Relaxed structures: Zr6VGa2

Films of Zr6VGa2 with (10-10) faces were cut to different thicknesses. Each has the bulk's composition, and bare surfaces. Indices refer to the conventional cell of the ordered crystal (P-62m). The in-plane lattice was held at the bulk's, and all atoms relaxed.

Zr6VGa2 (P-62m), relaxed in r2SCAN (doubtful: it relaxed to a cell whose proportions differ from the given one's by over 8%):
{"group": "P-62m", "cell": {"a": 7.368, "c": 3.942}, "sites": [["Ga", "2d", "1/3", "2/3", 0.5], ["V", "1a", 0, 0, 0], ["Zr", "3f", 0, 0.4114, 0], ["Zr", "3g", 0, 0.7529, 0.5]]}

The (10-10) surface of Zr6VGa2 (P-62m), 6.5 Å film, relaxed in PBEsol:
9
Lattice="7.5331 0 0 0 3.6204 0 0 0 18.1853" pbc="T T F"
Zr 2.186 0 6.714
Ga 0.018 1.81 7.014
Zr 4.714 1.81 7.318
V 3.896 0 9.093
Zr 6.708 0 9.093
Zr 1.926 1.81 9.093
Zr 4.714 1.81 10.867
Ga 0.018 1.81 11.171
Zr 2.186 0 11.471

The (10-10) surface of Zr6VGa2 (P-62m), 6.5 Å film, relaxed in r2SCAN:
9
Lattice="7.3677 0 0 0 3.9422 0 0 0 18.1853" pbc="T T F"
Zr 2.006 0 6.73
Ga 0.059 1.971 7.026
Zr 4.647 1.971 7.471
V 3.743 0 9.093
Zr 6.71 0 9.093
Zr 1.91 1.971 9.093
Zr 4.647 1.971 10.714
Ga 0.059 1.971 11.159
Zr 2.006 0 11.456

The (10-10) surface of Zr6VGa2 (P-62m), 13.0 Å film, relaxed in PBEsol:
18
Lattice="7.5331 0 0 0 3.6204 0 0 0 24.7076" pbc="T T F"
Zr 2.195 0 6.746
Ga 0.054 1.81 7.033
Zr 4.763 1.81 7.276
V 3.878 0 8.98
Zr 6.732 0 9.058
Zr 1.919 1.81 9.159
Zr 4.655 1.81 10.787
Ga 7.494 1.81 11.224
Zr 2.21 0 11.75
Zr 5.977 0 12.958
Ga 3.727 1.81 13.483
Zr 0.888 1.81 13.921
Zr 5.686 1.81 15.549
Zr 2.965 0 15.65
V 0.112 0 15.728
Zr 0.996 1.81 17.431
Ga 3.82 1.81 17.674
Zr 5.961 0 17.962

The (10-10) surface of Zr6VGa2 (P-62m), 13.0 Å film, relaxed in r2SCAN:
18
Lattice="7.3677 0 0 0 3.9422 0 0 0 24.7076" pbc="T T F"
Zr 1.946 0 6.832
Ga 0.004 1.971 7.149
Zr 4.566 1.971 7.499
V 3.716 0 9.123
Zr 6.747 0 9.174
Zr 1.899 1.971 9.2
Zr 4.662 1.971 10.691
Ga 0.042 1.971 11.329
Zr 2.205 0 11.829
Zr 5.889 0 12.879
Ga 3.726 1.971 13.378
Zr 0.978 1.971 14.017
Zr 3.063 0 15.533
Zr 5.583 1.971 15.508
V 0.032 0 15.584
Zr 0.882 1.971 17.208
Ga 3.688 1.971 17.558
Zr 5.63 0 17.875

The (10-10) surface of Zr6VGa2 (P-62m), 19.6 Å film, relaxed in PBEsol:
27
Lattice="7.5331 0 0 0 3.6204 0 0 0 31.2299" pbc="T T F"
Zr 2.199 0 6.747
Ga 0.061 1.81 7.04
Zr 4.772 1.81 7.288
V 3.877 0 8.983
Zr 6.742 0 9.074
Zr 1.922 1.81 9.164
Zr 4.69 1.81 10.774
Ga 7.513 1.81 11.248
Zr 2.235 0 11.736
Zr 6.006 0 13.013
Ga 3.743 1.81 13.454
Zr 0.931 1.81 13.945
Zr 2.973 0 15.615
V 7.513 0 15.615
Zr 5.594 1.81 15.615
Zr 0.931 1.81 17.285
Ga 3.743 1.81 17.776
Zr 6.006 0 18.217
Zr 2.235 0 19.494
Ga 7.513 1.81 19.982
Zr 4.69 1.81 20.456
Zr 1.922 1.81 22.066
V 3.877 0 22.247
Zr 6.742 0 22.156
Zr 4.772 1.81 23.942
Ga 0.061 1.81 24.19
Zr 2.199 0 24.482

The (10-10) surface of Zr6VGa2 (P-62m), 19.6 Å film, relaxed in r2SCAN:
27
Lattice="7.3677 0 0 0 3.9422 0 0 0 31.2299" pbc="T T F"
Zr 1.944 0 6.906
Ga 0 1.971 7.224
Zr 4.554 1.971 7.56
V 3.713 0 9.189
Zr 6.723 0 9.237
Zr 1.886 1.971 9.285
Zr 4.63 1.971 10.778
Ga 0.012 1.971 11.385
Zr 2.198 0 11.903
Zr 5.869 0 12.99
Ga 3.719 1.971 13.475
Zr 0.947 1.971 14.054
V 0.012 0 15.615
Zr 3.068 0 15.615
Zr 5.574 1.971 15.615
Zr 0.947 1.971 17.176
Ga 3.719 1.971 17.755
Zr 5.869 0 18.24
Zr 2.198 0 19.327
Ga 0.012 1.971 19.845
Zr 4.63 1.971 20.452
Zr 1.886 1.971 21.945
V 3.713 0 22.041
Zr 6.723 0 21.993
Zr 4.554 1.971 23.67
Ga 0 1.971 24.006
Zr 1.944 0 24.324
